Relaxed structures: ScZr2Zn3

One point defect at a time was put into ScZr2Zn3: Zn vacancy (next to 4 Sc and 4 Zr); Zr vacancy. The perfect cell has 24 atoms. Its lattice was held, and the atoms relaxed.

ScZr2Zn3 (P4/mmm), relaxed in r2SCAN+rVV10:
{"group": "P4/mmm", "cell": {"a": 3.296, "c": 10.029}, "sites": [["Sc", "1a", 0, 0, 0], ["Zn", "1d", 0.5, 0.5, 0.5], ["Zn", "2h", 0.5, 0.5, 0.1629], ["Zr", "2g", 0, 0, 0.333]]}

A neutral Zn vacancy (next to 4 Sc and 4 Zr) in ScZr2Zn3 (P4/mmm), 24-atom cell, relaxed in r2SCAN:
{"group": "I4mm", "cell": {"a": 6.618, "c": 20.119}, "sites": [["Sc", "8c", 0.2461, 0.2461, 0.2524], ["Zn", "2a", 0, 0, 0.1643], ["Zn", "2a", 0, 0, 0.4989], ["Zn", "2a", 0, 0, 0.6707], ["Zn", "2a", 0, 0, 0.8322], ["Zn", "2a", 0, 0, 0.9983], ["Zn", "4b", 0, 0.5, 0.1694], ["Zn", "4b", 0, 0.5, 0.3322], ["Zn", "4b", 0, 0.5, 0.4988], ["Zr", "8c", 0.245, 0.245, 0.415], ["Zr", "8c", 0.2483, 0.2483, 0.5835]]}

A neutral Zn vacancy (next to 4 Sc and 4 Zr) in ScZr2Zn3 (P4/mmm), 24-atom cell, relaxed in PBEsol:
{"group": "I4mm", "cell": {"a": 6.552, "c": 19.948}, "sites": [["Sc", "8c", 0.2452, 0.2452, 0.2525], ["Zn", "2a", 0, 0, 0.1646], ["Zn", "2a", 0, 0, 0.4991], ["Zn", "2a", 0, 0, 0.6711], ["Zn", "2a", 0, 0, 0.8319], ["Zn", "2a", 0, 0, 0.998], ["Zn", "4b", 0, 0.5, 0.1698], ["Zn", "4b", 0, 0.5, 0.3318], ["Zn", "4b", 0, 0.5, 0.4986], ["Zr", "8c", 0.2449, 0.2449, 0.4149], ["Zr", "8c", 0.2484, 0.2484, 0.5835]]}

A neutral Zn vacancy (next to 4 Sc and 4 Zr) in ScZr2Zn3 (P4/mmm), 24-atom cell, relaxed in r2SCAN+rVV10:
{"group": "I4mm", "cell": {"a": 6.593, "c": 20.058}, "sites": [["Sc", "8c", 0.2456, 0.2456, 0.2524], ["Zn", "2a", 0, 0, 0.1645], ["Zn", "2a", 0, 0, 0.499], ["Zn", "2a", 0, 0, 0.671], ["Zn", "2a", 0, 0, 0.8319], ["Zn", "2a", 0, 0, 0.9982], ["Zn", "4b", 0, 0.5, 0.1695], ["Zn", "4b", 0, 0.5, 0.332], ["Zn", "4b", 0, 0.5, 0.4987], ["Zr", "8c", 0.2449, 0.2449, 0.4149], ["Zr", "8c", 0.2483, 0.2483, 0.5835]]}

A neutral Zr vacancy in ScZr2Zn3 (P4/mmm), 24-atom cell, relaxed in r2SCAN:
{"group": "I4mm", "cell": {"a": 6.618, "c": 20.119}, "sites": [["Sc", "2a", 0, 0, 0.0122], ["Sc", "2a", 0, 0, 0.4999], ["Sc", "4b", 0, 0.5, 0.4991], ["Zn", "8c", 0.2222, 0.2222, 0.2443], ["Zn", "8c", 0.2372, 0.2372, 0.9177], ["Zn", "8c", 0.2427, 0.2427, 0.5858], ["Zr", "2a", 0, 0, 0.3408], ["Zr", "2a", 0, 0, 0.674], ["Zr", "2a", 0, 0, 0.8285], ["Zr", "4b", 0, 0.5, 0.1655], ["Zr", "4b", 0, 0.5, 0.3288]]}

A neutral Zr vacancy in ScZr2Zn3 (P4/mmm), 24-atom cell, relaxed in PBEsol:
{"group": "I4mm", "cell": {"a": 6.552, "c": 19.948}, "sites": [["Sc", "2a", 0, 0, 0.5076], ["Sc", "2a", 0, 0, 0.9978], ["Sc", "4b", 0, 0.5, 0.002], ["Zn", "8c", 0.2226, 0.2226, 0.243], ["Zn", "8c", 0.2268, 0.2268, 0.0892], ["Zn", "8c", 0.2476, 0.2476, 0.917], ["Zr", "2a", 0, 0, 0.3381], ["Zr", "2a", 0, 0, 0.6691], ["Zr", "2a", 0, 0, 0.8263], ["Zr", "4b", 0, 0.5, 0.1668], ["Zr", "4b", 0, 0.5, 0.33]]}

A neutral Zr vacancy in ScZr2Zn3 (P4/mmm), 24-atom cell, relaxed in r2SCAN+rVV10:
{"group": "I4mm", "cell": {"a": 6.593, "c": 20.058}, "sites": [["Sc", "2a", 0, 0, 0.0124], ["Sc", "2a", 0, 0, 0.5003], ["Sc", "4b", 0, 0.5, 0.4991], ["Zn", "8c", 0.2206, 0.2206, 0.244], ["Zn", "8c", 0.2366, 0.2366, 0.9178], ["Zn", "8c", 0.2435, 0.2435, 0.5859], ["Zr", "2a", 0, 0, 0.3413], ["Zr", "2a", 0, 0, 0.674], ["Zr", "2a", 0, 0, 0.8281], ["Zr", "4b", 0, 0.5, 0.1654], ["Zr", "4b", 0, 0.5, 0.3288]]}
